Relaxed structures: CuCNS

In CuCNS, one Cu atom in 8 was replaced by Nb, Hf or Re. All runs used one cell of 32 atoms, in which the atoms and the lattice relaxed.

Nb substituting for Cu in CuCNS (P63mc), 1 in 8, relaxed in HSE06:
{"group": "P3m1", "cell": {"a": 7.842, "c": 10.944}, "sites": [["C", "1a", 0, 0, 0.2726], ["C", "1c", "2/3", "1/3", 0.7834], ["C", "3d", 0.1786, 0.3572, 0.7782], ["C", "3d", 0.5024, 0.0049, 0.2834], ["Cu", "1c", "2/3", "1/3", 0.5013], ["Cu", "3d", 0.1623, 0.3246, 0.4965], ["Cu", "3d", 0.5003, 0.0006, 0.0026], ["N", "1a", 0, 0, 0.1655], ["N", "1c", "2/3", "1/3", 0.6778], ["N", "3d", 0.1719, 0.3439, 0.6729], ["N", "3d", 0.5033, 0.0065, 0.1778], ["Nb", "1a", 0, 0, 0.9779], ["S", "1a", 0, 0, 0.425], ["S", "1c", "2/3", "1/3", 0.9356], ["S", "3d", 0.1741, 0.3481, 0.9341], ["S", "3d", 0.5003, 0.0006, 0.4351]]}

Nb substituting for Cu in CuCNS (P63mc), 1 in 8, relaxed in PBEsol:
{"group": "P3m1", "cell": {"a": 7.575, "c": 10.862}, "sites": [["C", "1a", 0, 0, 0.2691], ["C", "1c", "2/3", "1/3", 0.7836], ["C", "3d", 0.1838, 0.3677, 0.777], ["C", "3d", 0.5033, 0.0066, 0.2844], ["Cu", "1c", "2/3", "1/3", 0.504], ["Cu", "3d", 0.1619, 0.3237, 0.4987], ["Cu", "3d", 0.5008, 0.0017, 0.0054], ["N", "1a", 0, 0, 0.1593], ["N", "1c", "2/3", "1/3", 0.6758], ["N", "3d", 0.1714, 0.3427, 0.67], ["N", "3d", 0.5044, 0.0087, 0.1766], ["Nb", "1a", 0, 0, 0.9742], ["S", "1a", 0, 0, 0.4227], ["S", "1c", "2/3", "1/3", 0.9371], ["S", "3d", 0.1768, 0.3537, 0.9357], ["S", "3d", 0.5002, 0.0005, 0.4372]]}

Nb substituting for Cu in CuCNS (P63mc), 1 in 8, relaxed in r2SCAN:
{"group": "P3m1", "cell": {"a": 7.648, "c": 10.918}, "sites": [["C", "1a", 0, 0, 0.2712], ["C", "1c", "2/3", "1/3", 0.7835], ["C", "3d", 0.1833, 0.3666, 0.7769], ["C", "3d", 0.5032, 0.0063, 0.2838], ["Cu", "1c", "2/3", "1/3", 0.504], ["Cu", "3d", 0.162, 0.324, 0.4986], ["Cu", "3d", 0.5003, 0.0005, 0.0049], ["N", "1a", 0, 0, 0.1629], ["N", "1c", "2/3", "1/3", 0.6768], ["N", "3d", 0.1719, 0.3439, 0.671], ["N", "3d", 0.5043, 0.0087, 0.1771], ["Nb", "1a", 0, 0, 0.9757], ["S", "1a", 0, 0, 0.4237], ["S", "1c", "2/3", "1/3", 0.9358], ["S", "3d", 0.1764, 0.3528, 0.9344], ["S", "3d", 0.5003, 0.0006, 0.4356]]}

Nb substituting for Cu in CuCNS (P63mc), 1 in 8, relaxed in r2SCAN+D3(BJ):
{"group": "P3m1", "cell": {"a": 7.577, "c": 10.904}, "sites": [["C", "1a", 0, 0, 0.2703], ["C", "1c", "2/3", "1/3", 0.7835], ["C", "3d", 0.1838, 0.3677, 0.7767], ["C", "3d", 0.5032, 0.0065, 0.2841], ["Cu", "1c", "2/3", "1/3", 0.5043], ["Cu", "3d", 0.1619, 0.3238, 0.4988], ["Cu", "3d", 0.5008, 0.0015, 0.0056], ["N", "1a", 0, 0, 0.1619], ["N", "1c", "2/3", "1/3", 0.6768], ["N", "3d", 0.1715, 0.343, 0.6709], ["N", "3d", 0.5045, 0.009, 0.1774], ["Nb", "1a", 0, 0, 0.9749], ["S", "1a", 0, 0, 0.4227], ["S", "1c", "2/3", "1/3", 0.9358], ["S", "3d", 0.1771, 0.3542, 0.9343], ["S", "3d", 0.5002, 0.0004, 0.4358]]}

Hf substituting for Cu in CuCNS (P63mc), 1 in 8, spin-polarized, relaxed in HSE06:
{"group": "P3m1", "cell": {"a": 7.801, "c": 11.13}, "sites": [["C", "1a", 0, 0, 0.3011], ["C", "1c", "2/3", "1/3", 0.7781], ["C", "3d", 0.1813, 0.3627, 0.7738], ["C", "3d", 0.5021, 0.0042, 0.2777], ["Cu", "1c", "2/3", "1/3", 0.4999], ["Cu", "3d", 0.1709, 0.3418, 0.4973], ["Cu", "3d", 0.5001, 0.0003, 0.0004], ["Hf", "1a", 0, 0, 0.0096], ["N", "1a", 0, 0, 0.1958], ["N", "1c", "2/3", "1/3", 0.6741], ["N", "3d", 0.1769, 0.3537, 0.67], ["N", "3d", 0.5028, 0.0057, 0.1738], ["S", "1a", 0, 0, 0.4487], ["S", "1c", "2/3", "1/3", 0.9281], ["S", "3d", 0.1728, 0.3457, 0.928], ["S", "3d", 0.5008, 0.0017, 0.4274]]}

Hf substituting for Cu in CuCNS (P63mc), 1 in 8, spin-polarized, relaxed in PBEsol:
{"group": "P3m1", "cell": {"a": 7.546, "c": 11.031}, "sites": [["C", "1a", 0, 0, 0.294], ["C", "1c", "2/3", "1/3", 0.7792], ["C", "3d", 0.1903, 0.3806, 0.7726], ["C", "3d", 0.5035, 0.0071, 0.2797], ["Cu", "1c", "2/3", "1/3", 0.5031], ["Cu", "3d", 0.1693, 0.3386, 0.4991], ["Cu", "3d", 0.5014, 0.0028, 0.0044], ["Hf", "1a", 0, 0, 0.0018], ["N", "1a", 0, 0, 0.1858], ["N", "1c", "2/3", "1/3", 0.6729], ["N", "3d", 0.1765, 0.3531, 0.6674], ["N", "3d", 0.5045, 0.0091, 0.1734], ["S", "1a", 0, 0, 0.443], ["S", "1c", "2/3", "1/3", 0.9307], ["S", "3d", 0.1777, 0.3554, 0.9295], ["S", "3d", 0.5011, 0.0022, 0.4307]]}

Hf substituting for Cu in CuCNS (P63mc), 1 in 8, spin-polarized, relaxed in r2SCAN:
{"group": "P3m1", "cell": {"a": 7.614, "c": 11.094}, "sites": [["C", "1a", 0, 0, 0.2973], ["C", "1c", "2/3", "1/3", 0.7788], ["C", "3d", 0.189, 0.378, 0.7722], ["C", "3d", 0.5034, 0.0068, 0.2787], ["Cu", "1c", "2/3", "1/3", 0.5031], ["Cu", "3d", 0.1705, 0.341, 0.4988], ["Cu", "3d", 0.5002, 0.0005, 0.0035], ["Hf", "1a", 0, 0, 0.0052], ["N", "1a", 0, 0, 0.1908], ["N", "1c", "2/3", "1/3", 0.6737], ["N", "3d", 0.1761, 0.3522, 0.6681], ["N", "3d", 0.5047, 0.0093, 0.1737], ["S", "1a", 0, 0, 0.445], ["S", "1c", "2/3", "1/3", 0.929], ["S", "3d", 0.1757, 0.3514, 0.9288], ["S", "3d", 0.5011, 0.0022, 0.4287]]}

Hf substituting for Cu in CuCNS (P63mc), 1 in 8, spin-polarized, relaxed in r2SCAN+D3(BJ):
{"group": "P3m1", "cell": {"a": 7.539, "c": 11.092}, "sites": [["C", "1a", 0, 0, 0.2988], ["C", "1c", "2/3", "1/3", 0.7782], ["C", "3d", 0.1881, 0.3763, 0.7722], ["C", "3d", 0.5032, 0.0064, 0.2783], ["Cu", "1c", "2/3", "1/3", 0.503], ["Cu", "3d", 0.1709, 0.3419, 0.4992], ["Cu", "3d", 0.5008, 0.0017, 0.0037], ["Hf", "1a", 0, 0, 0.0072], ["N", "1a", 0, 0, 0.1923], ["N", "1c", "2/3", "1/3", 0.6731], ["N", "3d", 0.1764, 0.3528, 0.668], ["N", "3d", 0.5043, 0.0087, 0.1733], ["S", "1a", 0, 0, 0.4464], ["S", "1c", "2/3", "1/3", 0.9283], ["S", "3d", 0.1758, 0.3515, 0.9282], ["S", "3d", 0.5011, 0.0023, 0.4281]]}

Re substituting for Cu in CuCNS (P63mc), 1 in 8, relaxed in HSE06:
{"group": "P3m1", "cell": {"a": 7.646, "c": 11.106}, "sites": [["C", "1a", 0, 0, 0.2993], ["C", "1c", "2/3", "1/3", 0.7764], ["C", "3d", 0.0007, 0.5003, 0.2755], ["C", "3d", 0.1684, 0.3369, 0.7767], ["Cu", "1c", "2/3", "1/3", 0.4987], ["Cu", "3d", 0.0083, 0.5042, 0.9967], ["Cu", "3d", 0.172, 0.344, 0.4999], ["N", "1a", 0, 0, 0.1943], ["N", "1c", "2/3", "1/3", 0.6721], ["N", "3d", 0.0012, 0.5006, 0.1714], ["N", "3d", 0.1713, 0.3426, 0.6727], ["Re", "1a", 0, 0, 0.0146], ["S", "1a", 0, 0, 0.447], ["S", "1c", "2/3", "1/3", 0.9262], ["S", "3d", 0.156, 0.312, 0.9323], ["S", "3d", 0.5006, 0.0012, 0.4256]]}

Re substituting for Cu in CuCNS (P63mc), 1 in 8, relaxed in PBEsol:
{"group": "P3m1", "cell": {"a": 7.411, "c": 11.018}, "sites": [["C", "1a", 0, 0, 0.2944], ["C", "1c", "2/3", "1/3", 0.7774], ["C", "3d", 0.1777, 0.3554, 0.7759], ["C", "3d", 0.501, 0.0021, 0.2765], ["Cu", "1c", "2/3", "1/3", 0.5016], ["Cu", "3d", 0.0068, 0.5034, 0.9999], ["Cu", "3d", 0.1704, 0.3407, 0.5012], ["N", "1a", 0, 0, 0.1867], ["N", "1c", "2/3", "1/3", 0.6709], ["N", "3d", 0.1727, 0.3454, 0.6697], ["N", "3d", 0.5013, 0.0026, 0.1702], ["Re", "1a", 0, 0, 0.0104], ["S", "1a", 0, 0, 0.4434], ["S", "1c", "2/3", "1/3", 0.9286], ["S", "3d", 0.1611, 0.3221, 0.9346], ["S", "3d", 0.5008, 0.0015, 0.4279]]}

Re substituting for Cu in CuCNS (P63mc), 1 in 8, relaxed in r2SCAN:
{"group": "P3m1", "cell": {"a": 7.469, "c": 11.073}, "sites": [["C", "1a", 0, 0, 0.2968], ["C", "1c", "2/3", "1/3", 0.7769], ["C", "3d", 0.1749, 0.3497, 0.776], ["C", "3d", 0.5007, 0.0014, 0.2757], ["Cu", "1c", "2/3", "1/3", 0.5014], ["Cu", "3d", 0.0089, 0.5044, 0.9991], ["Cu", "3d", 0.1713, 0.3427, 0.5014], ["N", "1a", 0, 0, 0.1905], ["N", "1c", "2/3", "1/3", 0.6716], ["N", "3d", 0.1724, 0.3448, 0.6709], ["N", "3d", 0.5009, 0.0019, 0.1705], ["Re", "1a", 0, 0, 0.0123], ["S", "1a", 0, 0, 0.4447], ["S", "1c", "2/3", "1/3", 0.9269], ["S", "3d", 0.1596, 0.3191, 0.9335], ["S", "3d", 0.5007, 0.0015, 0.426]]}

Re substituting for Cu in CuCNS (P63mc), 1 in 8, relaxed in r2SCAN+D3(BJ):
{"group": "P3m1", "cell": {"a": 7.401, "c": 11.06}, "sites": [["C", "1a", 0, 0, 0.2976], ["C", "1c", "2/3", "1/3", 0.7766], ["C", "3d", 0.175, 0.35, 0.7762], ["C", "3d", 0.5008, 0.0016, 0.2753], ["Cu", "1c", "2/3", "1/3", 0.5015], ["Cu", "3d", 0.0083, 0.5042, 0.9991], ["Cu", "3d", 0.1716, 0.3433, 0.5019], ["N", "1a", 0, 0, 0.1912], ["N", "1c", "2/3", "1/3", 0.6712], ["N", "3d", 0.173, 0.3459, 0.671], ["N", "3d", 0.5012, 0.0024, 0.1701], ["Re", "1a", 0, 0, 0.0131], ["S", "1a", 0, 0, 0.4455], ["S", "1c", "2/3", "1/3", 0.9265], ["S", "3d", 0.16, 0.32, 0.9334], ["S", "3d", 0.5008, 0.0016, 0.4256]]}
